Relaxed structures: ScTaNb2Re2

The amount of Zr in ScTaNb2Re2 was varied, by putting it in place of one Nb atom in cells of 36, 24 and 12 atoms. In each cell the atoms and the lattice relaxed.

Zr substituting for Nb in ScTaNb2Re2 (Imm2), 8.33% Zr, relaxed in PBE:
36
Lattice="2.7358 -7.9505 -3.7575 2.7358 7.9505 -3.7575 5.4981 0 7.5342" pbc="T T T"
Nb 4.104 -2.65 -4.699
Nb 4.104 2.65 -4.699
Ta 5.46 0 -3.788
Re 2.773 -6.625 -2.787
Re 2.742 -3.97 -2.809
Re 2.742 -1.328 -2.812
Re 2.742 1.328 -2.812
Re 2.742 3.97 -2.809
Re 2.773 6.625 -2.787
Sc 5.473 -2.657 -1.857
Sc 5.473 2.657 -1.857
Nb 4.112 -5.295 -0.929
Nb 1.402 0 -0.922
Nb 4.114 0 -0.928
Nb 6.828 0 -0.943
Zr 9.599 0 -0.919
Nb 4.112 5.295 -0.929
Ta 2.753 -2.658 -0.035
Ta 8.19 -2.683 -0.019
Ta 2.753 2.658 -0.035
Ta 8.19 2.683 -0.019
Re 5.455 -6.619 0.938
Re 5.455 6.619 0.938
Re 5.483 -3.976 0.961
Re 5.489 -1.324 0.958
Re 5.489 1.324 0.958
Re 5.483 3.976 0.961
Sc 8.243 -5.285 1.912
Sc 2.76 0 1.904
Sc 8.223 0 1.926
Sc 8.243 5.285 1.912
Nb 6.861 -2.651 2.84
Nb 4.119 -2.646 2.838
Nb 4.119 2.646 2.838
Nb 6.861 2.651 2.84
Ta 5.516 0 3.702

Zr substituting for Nb in ScTaNb2Re2 (Imm2), 12.5% Zr, relaxed in PBE:
24
Lattice="5.4959 -5.298 0.0152 -5.4959 -5.298 -0.0152 -0.0209 5.298 -7.5327" pbc="T T T"
Re 0.015 -3.974 -6.56
Re -0.016 -1.323 -6.583
Re -0.016 1.323 -6.583
Re 0.015 3.974 -6.56
Sc -2.754 0 -5.642
Sc 2.729 0 -5.611
Nb -4.134 -2.655 -4.713
Nb -1.386 -2.648 -4.708
Nb 1.362 -2.643 -4.698
Nb 4.11 -2.65 -4.693
Ta -0.025 -5.298 -3.796
Ta 0.009 0 -3.84
Re -2.753 -3.972 -2.827
Re 2.712 -3.968 -2.831
Re -2.784 -1.33 -2.847
Re 2.743 -1.326 -2.812
Sc -0.002 -7.936 -1.872
Sc -0.002 -2.66 -1.872
Nb -4.097 -5.298 -0.939
Nb -1.375 -5.298 -0.939
Nb 1.349 -5.298 -0.948
Zr 4.119 -5.298 -0.924
Ta -2.772 -2.676 -0.039
Ta 2.724 -2.622 -0.024

Zr substituting for Nb in ScTaNb2Re2 (Imm2), 25% Zr, relaxed in PBE:
12
Lattice="0 5.3051 0 5.5444 0 0.0296 -0.0409 0 -7.5237" pbc="T T T"
Re 0.002 1.325 -6.548
Re 0.002 3.98 -6.548
Sc 2.747 0 -5.599
Nb 1.365 2.653 -4.686
Nb 4.133 2.653 -4.677
Ta -0.013 0 -3.829
Re 2.731 1.331 -2.822
Re 2.731 3.974 -2.822
Sc -0.002 2.653 -1.875
Nb 1.384 0 -0.933
Zr 4.156 0 -0.91
Ta 2.717 2.653 -0.013
